Relaxed structures: VSnTe4

In VSnTe4, the spins of the V atoms were started parallel, alternating in sign from one plane of V to the next, or absent. Indices refer to the conventional cell of the ordered crystal (P3m1). The atoms, the lattice and the sizes of the moments relaxed in each state.

VSnTe4 (P3m1), spins ferromagnetic, unstable to distortion according to a learned potential, relaxed in PBE+D3(BJ):
{"group": "P3m1", "cell": {"a": 3.94, "c": 12.346}, "sites": [["Sn", "1c", "2/3", "1/3", 0.1226], ["Te", "1a", 0, 0, 0.5053], ["Te", "1a", 0, 0, 0.9709], ["Te", "1b", "1/3", "2/3", 0.2707], ["Te", "1c", "2/3", "1/3", 0.7519], ["V", "1b", "1/3", "2/3", 0.6285]]}

VSnTe4 (P3m1), spins alternating (0001) planes, relaxed in PBE+D3(BJ):
{"group": "P3m1", "cell": {"a": 3.942, "c": 12.344}, "sites": [["Sn", "1c", "2/3", "1/3", 0.8774], ["Te", "1a", 0, 0, 0.0291], ["Te", "1a", 0, 0, 0.4945], ["Te", "1b", "1/3", "2/3", 0.7292], ["Te", "1c", "2/3", "1/3", 0.2483], ["V", "1b", "1/3", "2/3", 0.3715]]}

VSnTe4 (started in P3m1), spins alternating (10-10) planes, relaxed in PBE+D3(BJ):
{"group": "Cm", "cell": {"a": 6.759, "b": 3.998, "c": 12.26, "beta": 90.07}, "sites": [["Sn", "2a", 0.3302, 0, 0.1225], ["Te", "2a", 0.0091, 0, 0.505], ["Te", "2a", 0.1677, 0.5, 0.271], ["Te", "2a", 0.3307, 0, 0.7524], ["Te", "2a", 0.4924, 0.5, 0.97], ["V", "2a", 0.17, 0.5, 0.629]]}

VSnTe4 (P3m1), no spin, relaxed in PBE+D3(BJ):
{"group": "P3m1", "cell": {"a": 3.798, "c": 13.01}, "sites": [["Sn", "1c", "2/3", "1/3", 0.1244], ["Te", "1a", 0, 0, 0.5017], ["Te", "1a", 0, 0, 0.9741], ["Te", "1b", "1/3", "2/3", 0.2735], ["Te", "1c", "2/3", "1/3", 0.7499], ["V", "1b", "1/3", "2/3", 0.6264]]}
